Relaxed structures: ZnSnAs2

In ZnSnAs2, every Sn atom was replaced by Si, Ge or Pb. Each began in the structure of ZnSnAs2, and the atoms and the lattice relaxed within its symmetry.

ZnSnAs2 (R3m), relaxed in r2SCAN:
{"group": "R3m", "cell": {"a": 4.153, "c": 20.328}, "sites": [["As", "3a", 0, 0, 0.1275], ["As", "3a", 0, 0, 0.6448], ["Sn", "3a", 0, 0, 0.5185], ["Zn", "3a", 0, 0, 0.0002]]}

ZnSiAs2 (R3m), relaxed in r2SCAN:
{"group": "R3m", "cell": {"a": 3.956, "c": 19.281}, "sites": [["As", "3a", 0, 0, 0.3635], ["As", "3a", 0, 0, 0.8661], ["Si", "3a", 0, 0, 0.4819], ["Zn", "3a", 0, 0, 0.9975]]}

ZnPbAs2 (R3m), relaxed in PBEsol:
{"group": "R3m", "cell": {"a": 4.197, "c": 20.564}, "sites": [["As", "3a", 0, 0, 0.1234], ["As", "3a", 0, 0, 0.6489], ["Pb", "3a", 0, 0, 0.518], ["Zn", "3a", 0, 0, 0.0007]]}

ZnPbAs2 (R3m), held on the lattice of ZnSnAs2, relaxed in r2SCAN:
{"group": "R3m", "cell": {"a": 4.153, "c": 20.332}, "sites": [["As", "3a", 0, 0, 0.3515], ["As", "3a", 0, 0, 0.8763], ["Pb", "3a", 0, 0, 0.4817], ["Zn", "3a", 0, 0, 0.9995]]}

ZnPbAs2 (R3m), held on the lattice of ZnSnAs2, relaxed in PBEsol:
{"group": "R3m", "cell": {"a": 4.139, "c": 20.178}, "sites": [["As", "3a", 0, 0, 0.35], ["As", "3a", 0, 0, 0.8771], ["Pb", "3a", 0, 0, 0.4817], ["Zn", "3a", 0, 0, 0.0002]]}
